Relaxed structures: Ge9Si

In Ge9Si, every Si atom was replaced by C or Sn. Each began in the structure of Ge9Si, and the atoms and the lattice relaxed within its symmetry.

Ge9C (R3m), relaxed in LDA (VASP):
{"group": "R3m", "cell": {"a": 3.844, "c": 47.211}, "sites": [["C", "3a", 0, 0, 0.5511], ["Ge", "3a", 0, 0, 0.1548], ["Ge", "3a", 0, 0, 0.2064], ["Ge", "3a", 0, 0, 0.3485], ["Ge", "3a", 0, 0, 0.3998], ["Ge", "3a", 0, 0, 0.5929], ["Ge", "3a", 0, 0, 0.7517], ["Ge", "3a", 0, 0, 0.8031], ["Ge", "3a", 0, 0, 0.9453], ["Ge", "3a", 0, 0, 0.9964]]}
